Relaxed structures: Ta2As3P

In Ta2As3P, one As atom in 18 (8-fold site) was replaced by Sb or Pb. All runs used one cell of 36 atoms, in which the atoms and the lattice relaxed.

Ta2As3P (C2/m), relaxed in r2SCAN:
{"group": "C2/m", "cell": {"a": 9.27, "b": 3.398, "c": 13.409, "beta": 96.48}, "sites": [["As", "4i", 0.1012, 0, 0.7023], ["As", "4i", 0.1028, 0.5, 0.1917], ["As", "4i", 0.1261, 0.5, 0.4857], ["P", "4i", 0.1171, 0, 0.9868], ["Ta", "4i", 0.1898, 0.5, 0.8576], ["Ta", "4i", 0.1917, 0, 0.3449]]}

Ta2As3P (C2/m), relaxed in PBEsol:
{"group": "C2/m", "cell": {"a": 9.235, "b": 3.351, "c": 13.332, "beta": 96.79}, "sites": [["As", "4i", 0.1001, 0, 0.7011], ["As", "4i", 0.1017, 0.5, 0.1898], ["As", "4i", 0.1269, 0.5, 0.4858], ["P", "4i", 0.1181, 0, 0.9872], ["Ta", "4i", 0.1899, 0.5, 0.8574], ["Ta", "4i", 0.1915, 0, 0.3444]]}

Ta2As3P (C2/m), relaxed in HSE06:
{"group": "C2/m", "cell": {"a": 9.24, "b": 3.372, "c": 13.372, "beta": 96.62}, "sites": [["As", "4i", 0.1008, 0, 0.7015], ["As", "4i", 0.1022, 0.5, 0.191], ["As", "4i", 0.1259, 0.5, 0.4859], ["P", "4i", 0.1173, 0, 0.9872], ["Ta", "4i", 0.1899, 0.5, 0.8572], ["Ta", "4i", 0.1916, 0, 0.3449]]}

Sb substituting for As (8-fold site) in Ta2As3P (C2/m), 1 in 18, relaxed in r2SCAN:
36
Lattice="4.6579 -5.1202 0.017 -4.6579 -5.1202 -0.017 1.5597 0 -13.3265" pbc="T T T"
P 0.449 -6.821 -13.166
P 0.449 -3.42 -13.166
P 5.102 -5.12 -13.146
Ta 4.218 -6.848 -11.456
Ta -0.432 -5.12 -11.453
Ta 4.218 -3.392 -11.456
As 2.222 -8.548 -10.778
As 2.222 -5.12 -10.762
As 2.222 -1.692 -10.778
As 0.152 -6.833 -9.382
As 0.152 -3.407 -9.382
Sb 4.863 -5.12 -9.264
Ta 2.767 -6.869 -8.712
Ta -1.761 -5.12 -8.715
Ta 2.767 -3.371 -8.712
As 1.976 -5.12 -6.85
As 1.98 -8.545 -6.836
As 1.98 -1.695 -6.836
As -0.427 -8.525 -6.468
As -0.427 -1.716 -6.468
As -0.398 -5.12 -6.443
Ta -1.247 -6.826 -4.591
Ta 3.409 -5.12 -4.588
Ta -1.247 -3.414 -4.591
As 1.41 -6.827 -3.963
As -3.25 -5.12 -3.978
As 1.41 -3.413 -3.963
As -0.665 -8.535 -2.56
As -0.664 -5.12 -2.557
As -0.665 -1.706 -2.56
Ta -2.673 -6.826 -1.909
Ta 1.987 -5.12 -1.897
Ta -2.673 -3.414 -1.909
P 1.101 -6.825 -0.189
P -3.556 -5.12 -0.202
P 1.101 -3.415 -0.189

Sb substituting for As (8-fold site) in Ta2As3P (C2/m), 1 in 18, relaxed in PBEsol:
36
Lattice="4.6437 -5.0458 0.0067 -4.6437 -5.0458 -0.0067 1.5843 0 -13.2491" pbc="T T T"
P 0.47 -6.722 -13.094
P 5.108 -5.046 -13.084
P 0.47 -3.37 -13.094
Ta 4.229 -6.747 -11.391
Ta -0.405 -5.046 -11.381
Ta 4.229 -3.344 -11.391
As 2.231 -8.425 -10.744
As 2.231 -5.046 -10.726
As 2.231 -1.667 -10.744
As 0.183 -6.735 -9.312
As 0.183 -3.356 -9.312
Sb 4.876 -5.046 -9.196
Ta 2.777 -6.771 -8.674
Ta -1.736 -5.046 -8.667
Ta 2.777 -3.32 -8.674
As 1.995 -8.424 -6.795
As 1.992 -5.046 -6.811
As 1.995 -1.668 -6.795
As -0.418 -8.399 -6.431
As -0.388 -5.046 -6.406
As -0.418 -1.692 -6.431
Ta -1.234 -6.727 -4.553
Ta 3.407 -5.046 -4.56
Ta -1.234 -3.365 -4.553
As 1.404 -6.728 -3.958
As -3.242 -5.046 -3.962
As 1.404 -3.363 -3.958
As -0.648 -8.411 -2.517
As -0.647 -5.046 -2.514
As -0.648 -1.68 -2.517
Ta -2.659 -6.727 -1.895
Ta 1.987 -5.046 -1.893
Ta -2.659 -3.364 -1.895
P 1.107 -6.726 -0.183
P -3.536 -5.046 -0.187
P 1.107 -3.366 -0.183

Sb substituting for As (8-fold site) in Ta2As3P (C2/m), 1 in 18, relaxed in HSE06:
36
Lattice="4.6445 -5.0779 0.0125 -4.6445 -5.0779 -0.0125 1.5681 0 -13.2925" pbc="T T T"
P 0.459 -6.765 -13.137
P 5.1 -5.078 -13.122
P 0.459 -3.391 -13.137
Ta 4.216 -6.789 -11.422
Ta -0.421 -5.078 -11.417
Ta 4.216 -3.366 -11.422
As 2.222 -8.477 -10.76
As 2.222 -1.679 -10.76
As 2.22 -5.078 -10.743
As 0.164 -6.778 -9.347
As 0.164 -3.378 -9.347
Sb 4.86 -5.078 -9.231
Ta 2.767 -6.812 -8.691
Ta -1.749 -5.078 -8.691
Ta 2.767 -3.344 -8.691
As 1.977 -8.476 -6.816
As 1.974 -5.078 -6.83
As 1.977 -1.68 -6.816
As -0.416 -8.454 -6.456
As -0.416 -1.702 -6.456
As -0.388 -5.078 -6.431
Ta -1.238 -6.77 -4.579
Ta 3.405 -5.078 -4.58
Ta -1.238 -3.386 -4.579
As 1.406 -6.771 -3.964
As -3.241 -5.078 -3.974
As 1.406 -3.385 -3.964
As -0.655 -8.464 -2.544
As -0.654 -5.078 -2.542
As -0.655 -1.691 -2.544
Ta -2.662 -6.77 -1.907
Ta 1.984 -5.078 -1.898
Ta -2.662 -3.386 -1.907
P 1.099 -6.769 -0.183
P -3.543 -5.078 -0.192
P 1.099 -3.387 -0.183

Pb substituting for As (8-fold site) in Ta2As3P (C2/m), 1 in 18, relaxed in r2SCAN:
36
Lattice="4.6726 -5.1085 0.0219 -4.6726 -5.1085 -0.0219 1.5511 0 -13.3498" pbc="T T T"
P 0.435 -6.806 -13.2
P 5.1 -5.109 -13.171
P 0.435 -3.411 -13.2
Ta 4.213 -6.846 -11.498
Ta -0.438 -5.109 -11.485
Ta 4.213 -3.371 -11.498
As 2.202 -8.551 -10.792
As 2.24 -5.109 -10.765
As 2.202 -1.666 -10.792
As 0.152 -6.846 -9.423
As 0.152 -3.371 -9.423
Pb 4.922 -5.109 -9.162
Ta 2.741 -6.876 -8.72
Ta -1.717 -5.109 -8.722
Ta 2.741 -3.341 -8.72
As 1.975 -5.109 -6.864
As 1.983 -8.537 -6.844
As 1.983 -1.68 -6.844
As -0.438 -8.505 -6.48
As -0.438 -1.712 -6.48
As -0.39 -5.109 -6.441
Ta -1.256 -6.81 -4.599
Ta 3.411 -5.109 -4.596
Ta -1.256 -3.407 -4.599
As 1.408 -6.813 -3.971
As -3.267 -5.109 -3.989
As 1.408 -3.404 -3.971
As -0.673 -8.516 -2.568
As -0.672 -5.109 -2.564
As -0.673 -1.701 -2.568
Ta -2.688 -6.81 -1.919
Ta 1.989 -5.109 -1.903
Ta -2.688 -3.407 -1.919
P 1.092 -6.81 -0.197
P -3.577 -5.109 -0.21
P 1.092 -3.407 -0.197

Pb substituting for As (8-fold site) in Ta2As3P (C2/m), 1 in 18, relaxed in PBEsol:
36
Lattice="4.6582 -5.035 0.0096 -4.6582 -5.035 -0.0096 1.581 0 -13.2671" pbc="T T T"
P 0.463 -6.708 -13.121
P 5.117 -5.035 -13.104
P 0.463 -3.362 -13.121
Ta 4.231 -6.743 -11.431
Ta -0.407 -5.035 -11.409
Ta 4.231 -3.327 -11.431
As 2.218 -8.426 -10.759
As 2.218 -1.644 -10.759
As 2.252 -5.035 -10.73
As 0.183 -6.748 -9.349
As 0.183 -3.322 -9.349
Pb 4.929 -5.035 -9.1
Ta 2.754 -6.779 -8.679
Ta -1.692 -5.035 -8.671
Ta 2.754 -3.291 -8.679
As 1.999 -8.418 -6.798
As 1.994 -5.035 -6.822
As 1.999 -1.652 -6.798
As -0.429 -8.378 -6.44
As -0.379 -5.035 -6.401
As -0.429 -1.692 -6.44
Ta -1.241 -6.712 -4.556
Ta 3.413 -5.035 -4.566
Ta -1.241 -3.358 -4.556
As 1.404 -6.715 -3.965
As -3.257 -5.035 -3.971
As 1.404 -3.355 -3.965
As -0.655 -8.394 -2.521
As -0.653 -5.035 -2.516
As -0.655 -1.676 -2.521
Ta -2.672 -6.712 -1.902
Ta 1.989 -5.035 -1.897
Ta -2.672 -3.358 -1.902
P 1.098 -6.714 -0.193
P -3.554 -5.035 -0.193
P 1.098 -3.356 -0.193

Pb substituting for As (8-fold site) in Ta2As3P (C2/m), 1 in 18, relaxed in HSE06:
36
Lattice="4.6597 -5.0637 0.018 -4.6597 -5.0637 -0.018 1.5577 0 -13.3187" pbc="T T T"
P 0.442 -6.745 -13.175
P 0.442 -3.382 -13.175
P 5.1 -5.064 -13.15
Ta 4.211 -6.782 -11.47
Ta -0.427 -5.064 -11.45
Ta 4.211 -3.346 -11.47
As 2.2 -8.474 -10.776
As 2.2 -1.653 -10.776
As 2.23 -5.064 -10.747
As 0.165 -6.788 -9.391
As 0.165 -3.339 -9.391
Pb 4.919 -5.064 -9.141
Ta 2.742 -6.814 -8.7
Ta -1.709 -5.064 -8.699
Ta 2.742 -3.314 -8.7
As 1.978 -8.463 -6.823
As 1.973 -5.064 -6.843
As 1.978 -1.665 -6.823
As -0.427 -8.428 -6.469
As -0.427 -1.699 -6.469
As -0.38 -5.064 -6.43
Ta -1.249 -6.751 -4.587
Ta 3.407 -5.064 -4.588
Ta -1.249 -3.377 -4.587
As 1.402 -6.752 -3.972
As -3.26 -5.064 -3.987
As 1.402 -3.375 -3.972
As -0.662 -8.441 -2.553
As -0.662 -1.686 -2.553
As -0.661 -5.064 -2.55
Ta -2.677 -6.751 -1.918
Ta 1.987 -5.064 -1.902
Ta -2.677 -3.377 -1.918
P 1.089 -6.752 -0.193
P -3.562 -5.064 -0.2
P 1.089 -3.376 -0.193
